Relaxed structures: Mg2SbAs3

In Mg2SbAs3, a fraction x of the Sb atoms was replaced by Nb. Every composition used one cell of 12 atoms with 2 of these sites, and the atoms and the lattice relaxed.

Mg4NbSbAs6 (Cm), relaxed in PBEsol (GPAW):
{"group": "Cm", "cell": {"a": 7.394, "b": 12.537, "c": 6.937, "beta": 91.24}, "sites": [["As", "2a", 0.1537, 0.5, 0.3607], ["As", "2a", 0.3359, 0, 0.8602], ["As", "4b", 0.1694, 0.1537, 0.3952], ["As", "4b", 0.3327, 0.3292, 0.8804], ["Mg", "4b", 0.1632, 0.1636, 0.0184], ["Mg", "4b", 0.3313, 0.331, 0.5019], ["Nb", "2a", 0.3433, 0, 0.4981], ["Sb", "2a", 0.1737, 0.5, 0.9821]]}

Mg2NbAs3 (Cmc21), relaxed in PBEsol (GPAW) (doubtful: a reported test of magnetic order or of stability may not show what is said of it):
{"group": "Cmc2_1", "cell": {"a": 14.165, "b": 7.494, "c": 5.218}, "sites": [["As", "4a", 0, 0.3131, 0.9932], ["As", "8b", 0.1548, 0.2078, 0.5935], ["Mg", "8b", 0.1723, 0.1472, 0.0971], ["Nb", "4a", 0, 0.352, 0.479]]}
